GeSi8C3 (Cm)

The starting structure is that of Si (Cmcm), with 1/4 of the Si replaced by C and 1/12 of the Si replaced by Ge in one ordered arrangement.

PBE: plane-wave DFT (GPAW), gave the structure
PET-MAD-S 1.6: machine-learned potential, relaxed for itself

Computing times, on virtual CPUs of a shared server
Method | k-points | One run
PBE (GPAW) | 10×10×3 | 3.1 min on 8 CPUs
LAK (VASP) | 10×10×3 | not given
PET-MAD-S 1.6 | n/a | under 1 s on 1 CPU
One run is the wall time to compute the 12-atom cell from scratch, at fixed geometry with those k-points, plus any analysis of its bands, orbitals and charges, which differs between methods.

The density of states is a broadened average over interpolated bands, and can be 20% or more from the value at the Fermi level itself. The formation energy's elemental references include diamond-cubic C.

data_GeSi8C3
_symmetry_space_group_name_H-M 'Cm'
_symmetry_Int_Tables_number 8
_cell_length_a 9.714
_cell_length_b 3.409
_cell_length_c 12
_cell_angle_alpha 90
_cell_angle_beta 99.3
_cell_angle_gamma 90
loop_
_atom_site_label
_atom_site_fract_x
_atom_site_fract_y
_atom_site_fract_z
C1 0.2554 0 0.0658
C2 0.0062 0 0.4289
C3 0.9897 0 0.5601
Si1 0.2089 0 0.4305
Si2 0.7873 0 0.5556
Si3 0.7455 0 0.9761
Si4 0.5735 0 0.6281
Si5 0.4242 0 0.3579
Si6 0.4369 0 0.1636
Si7 0.0681 0 0.0975
Si8 0.9512 0 0.9117
Ge1 0.5533 0 0.8242

Formation energy (eV/atom): PBE gives 0.368, PET-MAD-S 1.6 gives 0.388
Volume per atom (Å³): PBE gives 16.34, PET-MAD-S 1.6 gives 15.95
Bulk modulus (GPa): PET-MAD-S 1.6 gives 94
Density of states within 0.4 eV of E_F (states/eV per atom): PBE gives 0.12

It has no band gap in PBE.

At 0 K, PET-MAD-S 1.6 finds no imaginary vibration in a supercell of 48 atoms. In PBE it is unstable against its elements.